Computed properties of Ti2NiCu (P4/nmm)

This crystal was modelled from Ti2CoCu (P4/nmm; itself made from TiCu by substitution) by replacing Co by Ni.

Method
PBE: plane-wave DFT (VASP), gave the structure
PET-OMat-S: machine-learned potential, relaxed for itself

Computing times, on virtual CPUs of a shared server
Method | k-points | One run
PBE (VASP) | 13×13×3 | 1.9 min on 2 CPUs
PET-OMat-S | n/a | under 1 s on 1 CPU
One run is the wall time to compute the 8-atom cell from scratch, at fixed geometry with those k-points, plus any analysis of its bands, orbitals and charges, which differs between methods.

The density of states is a broadened average over interpolated bands, and can be 20% or more from the value at the Fermi level itself. The properties listed below are for a state with no moment on Ni.

Structure
The crystal is tetragonal (P4/nmm). Its primitive cell in extended XYZ format, in Å:
8
Lattice="3.1 0 0 0 3.1 0 0 0 11.6955" pbc="T T T"
Ti 0 1.55 1.959
Ti 1.55 0 3.718
Ti 0 1.55 7.978
Ti 1.55 0 9.737
Ni 1.55 0 0.71
Ni 0 1.55 10.985
Cu 0 1.55 5.188
Cu 1.55 0 6.507

Stability
At 0 K, PET-OMat-S finds no imaginary vibration in a supercell of 32 atoms.

Properties
Formation energy (eV/atom): PBE gives −0.228, PET-OMat-S gives −0.245
Volume per atom (Å³): PBE gives 14.05, PET-OMat-S gives 13.93
Bulk modulus (GPa): PET-OMat-S gives 137
Density of states within 0.4 eV of E_F (states/eV per atom): PBE gives 0.84

It has no band gap in PBE.

Experiment
A sample of this composition has been made, with a cell that fits Pm-3m (quoted by de Lima et al., 2013).